Cd6Si2NF (Fm-3m)

This crystal was derived from Ca6Si2NF (Fm-3m) by replacing Ca by Cd.

Method
Our DFT code relaxed the cell in r2SCAN, with our DFT code's soft PAW datasets, plane waves to 500 eV, Gaussian smearing of 0.1 eV. That geometry also served for the hybrid HSE06 (VASP). A copy was also relaxed with PBEsol (our DFT code) and the machine-learned potential PET-MAD-S 1.6.

Computing times, on virtual CPUs of a shared AMD EPYC server
Method | k-points | One run
r2SCAN (our DFT code) | 5×5×5 | 19 s on 1 CPU
r2SCAN (GPAW) | 5×5×5 | not given
PBEsol (our DFT code) | 5×5×5 | 15 s on 1 CPU
HLE17 (VASP) | 5×5×5 | not given
LAK (VASP) | 5×5×5 | not given
HSE06 (VASP) | 6×6×6 | not given
PET-MAD-S 1.6 | n/a | 1.8 s on 1 CPU
One run is the wall time to compute the 10-atom cell from scratch, at fixed geometry with those k-points, plus any analysis of its bands, orbitals and charges, which differs between methods. HSE06 (VASP) takes its exact exchange from every second k-point along each axis.

A machine-learned potential finds that this structure, once disturbed, distorts and gains at least 277 meV per atom. HSE06 tends to make a metal's bands too wide and its moments too large, so a GGA is often nearer to measurement. The density of states is a broadened average over interpolated bands, and can be 20% or more from the value at the Fermi level itself.

Structure
The crystal is cubic (Fm-3m). Its primitive cell in extended XYZ format, in Å:
10
Lattice="0 4.5939 4.5939 4.5939 0 4.5939 4.5939 4.5939 0" pbc="T T T"
N 0 0 0
F 4.594 4.594 4.594
Si 2.297 2.297 2.297
Si 6.891 6.891 6.891
Cd 2.259 4.594 4.594
Cd 6.929 4.594 4.594
Cd 4.594 2.259 4.594
Cd 4.594 6.929 4.594
Cd 4.594 4.594 2.259
Cd 4.594 4.594 6.929

Properties
Property | Method and value
Formation energy (eV/atom) | r2SCAN gives 0.256, PBEsol gives 0.296, PET-MAD-S 1.6 gives 0.248
Volume per atom (Å³) | r2SCAN gives 19.39, PBEsol gives 18.98, PET-MAD-S 1.6 gives 19.34
Density of states at E_F (states/eV per atom) | r2SCAN gives 0.33, HSE06 gives 0.25, PBEsol gives 0.38
Highest phonon at Γ (cm⁻¹) | PBEsol gives 381, PET-MAD-S 1.6 gives 404

It has no band gap in r2SCAN. It has none in HSE06 either.

Stability
At 0 K, PBEsol finds it unstable against strain. In r2SCAN it is unstable against its elements.